Computed properties of HfTi7B4N4 (Cm)

This crystal was built from Hf2BN (Cmcm) by replacing 87.5% of the Hf by Sn in an ordered pattern, then replacing Sn by Ti.

The geometry is from r2SCAN (VASP, 520 eV cutoff) under symmetry constraints. Values from the machine-learned potential PET-OMat-S follow a separate relaxation.

Computing times, on virtual CPUs of a shared Intel Xeon server
Method | k-points | One run
r2SCAN (VASP) | 7×7×3 | 4.6 min on 8 CPUs
OFR2 (VASP) | 7×7×3 | 3.6 min on 4 CPUs
PET-OMat-S | n/a | under 1 s on 1 CPU
One run is the wall time to compute the 16-atom cell from scratch, at fixed geometry with those k-points, plus any analysis of its bands, orbitals and charges, which differs between methods.

The cell's proportions changed by 45% as it relaxed. The density of states is a broadened average over interpolated bands, and can be 20% or more from the value at the Fermi level itself.

The crystal is monoclinic (Cm). Its primitive cell in fractional coordinates:
a, b, c = 4.403, 4.403, 8.731 Å; α, β, γ = 82.47°, 97.53°, 92.42°
B 0.3603 0.8895 0.9415
B 0.8605 0.3897 0.9415
B 0.1388 0.6112 0.0545
B 0.6391 0.1109 0.0569
N 0.2195 0.0305 0.3782
N 0.7195 0.5305 0.3782
N 0.2808 0.4692 0.6231
N 0.7816 0.9684 0.6258
Ti 0.1599 0.0903 0.1401
Ti 0.6597 0.5901 0.1401
Ti 0.3396 0.4104 0.8562
Ti 0.8393 0.9107 0.8575
Ti 0.2803 0.9696 0.6207
Ti 0.7804 0.4697 0.6207
Ti 0.2212 0.5288 0.3857
Hf 0.7198 0.0302 0.3793

At 0 K, PET-OMat-S finds no imaginary vibration in a supercell of 64 atoms.

Formation energy (eV/atom): r2SCAN gives −1.463, PET-OMat-S gives −1.338
Volume per atom (Å³): r2SCAN gives 10.39, PET-OMat-S gives 10.46
Bulk modulus (GPa): PET-OMat-S gives 219
Density of states within 0.4 eV of E_F (states/eV per atom): r2SCAN gives 0.37

It has no band gap in r2SCAN, and the states at the Fermi level are mainly Ti d.